Relaxed structures: ZnGeP2

The amount of Pb in ZnGeP2 was varied, by putting it in place of one Ge atom in cells of 40 and 16 atoms. In each cell the atoms and the lattice relaxed.

ZnGeP2 (I-42d), relaxed in r2SCAN+rVV10+SOC:
{"group": "I-42d", "cell": {"a": 5.429, "c": 10.698}, "sites": [["Ge", "4b", 0, 0, 0.5], ["P", "8d", 0.2463, 0.75, 0.625], ["Zn", "4a", 0, 0, 0]]}

Pb substituting for Ge in ZnGeP2 (I-42d), 10% Pb, relaxed in HSE06:
{"group": "I-4", "cell": {"a": 12.296, "c": 10.836}, "sites": [["Ge", "2a", 0, 0, 0], ["Ge", "8g", 0.1018, 0.8005, 0.7495], ["Ge", "8g", 0.1028, 0.2971, 0.505], ["P", "8g", 0.0449, 0.147, 0.8727], ["P", "8g", 0.0475, 0.6539, 0.6264], ["P", "8g", 0.0535, 0.1523, 0.3763], ["P", "8g", 0.0552, 0.659, 0.1115], ["P", "8g", 0.2491, 0.2506, 0.1279], ["Pb", "2c", 0, 0.5, 0.25], ["Zn", "2b", 0, 0, 0.5], ["Zn", "2d", 0, 0.5, 0.75], ["Zn", "8g", 0.0985, 0.8023, 0.2491], ["Zn", "8g", 0.1015, 0.2984, 0.9943]]}

Pb substituting for Ge in ZnGeP2 (I-42d), 10% Pb, relaxed in PBEsol:
{"group": "I-4", "cell": {"a": 12.185, "c": 10.8}, "sites": [["Ge", "2a", 0, 0, 0], ["Ge", "8g", 0.1019, 0.8004, 0.7496], ["Ge", "8g", 0.1028, 0.2971, 0.505], ["P", "8g", 0.0472, 0.148, 0.8724], ["P", "8g", 0.0486, 0.6516, 0.6264], ["P", "8g", 0.0515, 0.1511, 0.3764], ["P", "8g", 0.0541, 0.6619, 0.111], ["P", "8g", 0.2469, 0.7479, 0.3721], ["Pb", "2c", 0, 0.5, 0.25], ["Zn", "2b", 0, 0, 0.5], ["Zn", "2d", 0, 0.5, 0.75], ["Zn", "8g", 0.0982, 0.8023, 0.2495], ["Zn", "8g", 0.1019, 0.2983, 0.994]]}

Pb substituting for Ge in ZnGeP2 (I-42d), 10% Pb, relaxed in r2SCAN:
{"group": "I-4", "cell": {"a": 12.237, "c": 10.825}, "sites": [["Ge", "2a", 0, 0, 0], ["Ge", "8g", 0.1019, 0.8005, 0.7495], ["Ge", "8g", 0.1029, 0.297, 0.5051], ["P", "8g", 0.0462, 0.1476, 0.8725], ["P", "8g", 0.0482, 0.6526, 0.6264], ["P", "8g", 0.0523, 0.1516, 0.3763], ["P", "8g", 0.0548, 0.6609, 0.111], ["P", "8g", 0.2479, 0.7484, 0.3721], ["Pb", "2c", 0, 0.5, 0.25], ["Zn", "2b", 0, 0, 0.5], ["Zn", "2d", 0, 0.5, 0.75], ["Zn", "8g", 0.0984, 0.8023, 0.2493], ["Zn", "8g", 0.1015, 0.2984, 0.9942]]}

Pb substituting for Ge in ZnGeP2 (I-42d), 10% Pb, relaxed in r2SCAN+rVV10+SOC:
{"group": "I-4", "cell": {"a": 12.195, "c": 10.789}, "sites": [["Ge", "2a", 0, 0, 0], ["Ge", "8g", 0.1019, 0.8005, 0.7496], ["Ge", "8g", 0.1028, 0.2971, 0.505], ["P", "8g", 0.0464, 0.1476, 0.8725], ["P", "8g", 0.0483, 0.6524, 0.6264], ["P", "8g", 0.0522, 0.1515, 0.3764], ["P", "8g", 0.0545, 0.6608, 0.1112], ["P", "8g", 0.2478, 0.7483, 0.3722], ["Pb", "2c", 0, 0.5, 0.25], ["Zn", "2b", 0, 0, 0.5], ["Zn", "2d", 0, 0.5, 0.75], ["Zn", "8g", 0.0984, 0.8022, 0.2494], ["Zn", "8g", 0.1017, 0.2984, 0.9941]]}

Pb substituting for Ge in ZnGeP2 (I-42d), 25% Pb, relaxed in HSE06:
16
Lattice="-2.7699 -2.77 -5.4819 -2.7699 -2.77 5.4819 -5.5456 5.5459 0" pbc="T T T"
P -6.976 1.277 -4.24
P -4.188 -1.379 -4.073
Ge -5.541 -2.769 -2.728
Zn -8.314 0.004 -2.735
P -4.147 -4.095 -1.364
P -6.935 -1.442 -1.364
P -1.495 -1.304 -1.288
P -4.048 1.307 -1.288
Zn -5.557 -5.506 0.002
Ge -2.797 -2.716 0.001
Zn -5.526 -0.031 0.002
Ge -2.746 2.718 0.001
P -6.882 1.502 1.241
P -4.125 -1.388 1.409
Zn -5.541 -2.769 2.725
Pb -8.314 0.004 2.736

Pb substituting for Ge in ZnGeP2 (I-42d), 25% Pb, relaxed in PBEsol:
16
Lattice="-2.7457 -2.7457 -5.4606 -2.7457 -2.7457 5.4606 -5.4981 5.498 0" pbc="T T T"
P -6.954 1.263 -4.227
P -4.121 -1.366 -4.058
Ge -5.493 -2.744 -2.718
Zn -8.242 0.005 -2.717
P -4.111 -4.092 -1.358
P -6.875 -1.396 -1.358
P -1.485 -1.256 -1.28
P -4.009 1.259 -1.28
Zn -5.507 -5.454 0.002
Ge -2.77 -2.693 0.001
Zn -5.479 -0.034 0.002
Ge -2.725 2.696 0.001
P -6.784 1.493 1.234
P -4.12 -1.376 1.402
Zn -5.493 -2.744 2.708
Pb -8.242 0.005 2.726

Pb substituting for Ge in ZnGeP2 (I-42d), 25% Pb, relaxed in r2SCAN:
16
Lattice="-2.7579 -2.758 -5.4773 -2.7579 -2.758 5.4773 -5.5224 5.5227 0" pbc="T T T"
P -6.968 1.268 -4.242
P -4.15 -1.372 -4.069
Ge -5.517 -2.756 -2.726
Zn -8.279 0.005 -2.733
P -4.13 -4.097 -1.364
P -6.905 -1.416 -1.364
P -1.494 -1.276 -1.282
P -4.025 1.279 -1.282
Zn -5.533 -5.481 0.002
Ge -2.785 -2.704 0.002
Zn -5.502 -0.032 0.002
Ge -2.734 2.707 0.002
P -6.832 1.5 1.235
P -4.127 -1.383 1.408
Zn -5.517 -2.756 2.723
Pb -8.279 0.005 2.735

Pb substituting for Ge in ZnGeP2 (I-42d), 25% Pb, relaxed in r2SCAN+rVV10+SOC:
16
Lattice="-2.7475 -2.7475 -5.4558 -2.7475 -2.7475 5.4558 -5.5013 5.5013 0" pbc="T T T"
P -6.943 1.266 -4.222
P -4.133 -1.367 -4.054
Ge -5.497 -2.746 -2.716
Zn -8.247 0.005 -2.719
P -4.114 -4.084 -1.358
P -6.879 -1.408 -1.358
P -1.485 -1.27 -1.279
P -4.013 1.273 -1.279
Zn -5.51 -5.459 0.002
Ge -2.773 -2.695 0.001
Zn -5.483 -0.033 0.002
Ge -2.725 2.698 0.001
P -6.804 1.491 1.234
P -4.113 -1.378 1.402
Zn -5.497 -2.746 2.71
Pb -8.247 0.005 2.725
